Rh2SbAsSe2 (P21)

Rh2SbAsSe2 was derived from RhSbSe (P213) by replacing 50% of the Sb by As in an ordered pattern.

Method
HSE06: hybrid DFT (our DFT code), gave the structure
r2SCAN: meta-GGA DFT (our DFT code), relaxed for itself
r2SCAN+SOC: meta-GGA DFT (our DFT code), relaxed for itself

Computing times, on virtual CPUs of a shared AMD EPYC server
Method | k-points | One run
HSE06 (our DFT code) | 3×3×3 | 1.9 min on 2 CPUs
r2SCAN (our DFT code) | 4×4×4 | 1.9 min on 1 CPU
r2SCAN+SOC (our DFT code) | 4×4×4 | 2.9 min on 2 CPUs
TM (VASP) | 4×4×4 | not given
DD-r2SCANH+SOC (our DFT code) | 2×2×2 | 3.2 min on 4 CPUs
One run is the wall time to compute the 12-atom cell from scratch, at fixed geometry with those k-points, plus any analysis of its bands, orbitals and charges, which differs between methods. One run of DD-r2SCANH+SOC (our DFT code) leaves out the run for its permittivity. Semilocal runs correct the energies, forces and stresses of HSE06 (our DFT code) for a coarse k-mesh, and a single run's time leaves them out.

The HSE06 k-mesh is coarse, which can put its gap about 0.05 eV off.

Structure
The crystal is monoclinic (P21). Its primitive cell in POSCAR format:
Rh2SbAsSe2
1.0
6.0611 0 0
0 6.0595 -0.0579
0 -0.0578 6.0678
Se Rh Sb As
4 4 2 2
Direct
0.8722 0.8727 0.8763
0.6333 0.1337 0.3615
0.3722 0.6273 0.1237
0.1333 0.3663 0.6385
0.2486 0.2555 0.2428
0.2478 0.7554 0.7582
0.7486 0.2445 0.7572
0.7478 0.7446 0.2418
0.6288 0.627 0.6275
0.1288 0.873 0.3725
0.8693 0.3681 0.1303
0.3693 0.1319 0.8697

Stability
At 0 K, HSE06 finds no imaginary vibration at the zone centre. Its HSE06 energy of mixing from RhSbSe and RhAsSe in the P213 structure is +27 meV/atom.

Properties
Band gap (eV): HSE06 gives 1.14, r2SCAN gives 0.72, r2SCAN+SOC gives 0.68
Formation energy (eV/atom): HSE06 gives −0.766, r2SCAN gives −0.626, r2SCAN+SOC gives −0.622
Volume per atom (Å³): HSE06 gives 18.57, r2SCAN gives 18.95, r2SCAN+SOC gives 18.96
Harmonic-mean electron mass (m_e): r2SCAN gives 0.429, r2SCAN+SOC gives 0.414
Harmonic-mean hole mass (m_e): r2SCAN gives 0.36, r2SCAN+SOC gives 0.36

In HSE06 the gap is indirect.